Tetragonal ErFe9Ge2 from first principles

The starting structure is that of TbCo9Si2 (I41/amd), with Tb replaced by Er, Co replaced by Fe, and Si replaced by Ge.

Method
VASP relaxed the atoms and the lattice in PBE, with PBE PAW potentials (Fe_pv, Ge_d, Er_3), a 520 eV cutoff, Gaussian smearing of 0.1 eV and 5×5×5 k-points along the computed cell's own vectors. The spins are collinear and spin–orbit coupling is left out, so no moment has an orbital part. An atom's moment is the part within a sphere round it, so the atoms' moments needn't add up to the cell's. In a test, such moments on V to Ni lay typically 0.2 to 0.4 μB from measured ordered moments.

Computing times, on virtual CPUs of a shared Intel Xeon server
Method | k-points | Work | Runs | Total CPU time
PBE (VASP) | 5×5×5 | 1 cell of 24 atoms, relaxed | 2 | 3.1 h
A total includes any relaxation, mostly from another method's geometry, and further runs for band edges, spin states, other properties or references, whose cells and meshes can differ.

The 4f electrons of Er are frozen in the core, as in Er³⁺, so no computed moment includes theirs. By Hund's rules the free ion has 9 μB, from spin and orbit together, and a crystal's field can lower that. The PBE formation energy is against the pure elements, each relaxed by the same method, and has no fitted corrections. In a test on known compounds, such values lay typically 0.05 eV per atom from measured enthalpies, and over 0.18 in one case of ten. It doesn't show whether the crystal is stable against other compounds.

Structure
The crystal is tetragonal (I41/amd). Its 24-atom cell in POSCAR format:
ErFe9Ge2
1.0
-5.0416 5.0416 3.1468
5.0416 -5.0416 3.1468
5.0416 5.0416 -3.1468
Fe Ge Er
18 4 2
Direct
0.75 0.25 0.5
0 0 0
0.0078 0.6777 0.0817
0.596 0.6777 0.67
0.4277 0.2578 0.5817
0.676 0.2578 0.83
0.0078 0.926 0.33
0.596 0.926 0.9183
0.4277 0.846 0.17
0.676 0.846 0.4183
0.7422 0.5723 0.4183
0.154 0.5723 0.83
0.3223 0.9922 0.9183
0.074 0.9922 0.67
0.7422 0.324 0.17
0.154 0.324 0.5817
0.3223 0.404 0.33
0.074 0.404 0.0817
0.875 0.625 0.75
0.375 0.125 0.25
0.875 0.125 0.75
0.875 0.125 0.25
0.5 0.5 0
0.25 0.75 0.5

Spin moments in μB, without the 4f electrons of Er, in the same order of atoms:
PBE: 2.26 2.26 2.15 2.15 2.15 2.15 2.15 2.15 2.15 2.15 2.15 2.15 2.15 2.15 2.15 2.15 2.15 2.15 −0.14 −0.14 −0.14 −0.14 −0.36 −0.36

Results
Net spin moment of the 24-atom cell, without the 4f electrons of Er: PBE gives 37.22 μB
Formation energy: PBE gives −0.119 eV/atom
Volume: PBE gives 13.33 Å³ per atom

In PBE the state given has antiparallel spins that don't cancel, and no gap or one of under 0.1 eV. Its spins started with sizes of 3 μB on Fe. The crystal was relaxed from a start with parallel spins. No other order was tried, so the true one is left open. The relaxation kept the symmetry of the atoms and their starting spins. Any distortions of under 0.02 Å were then averaged out.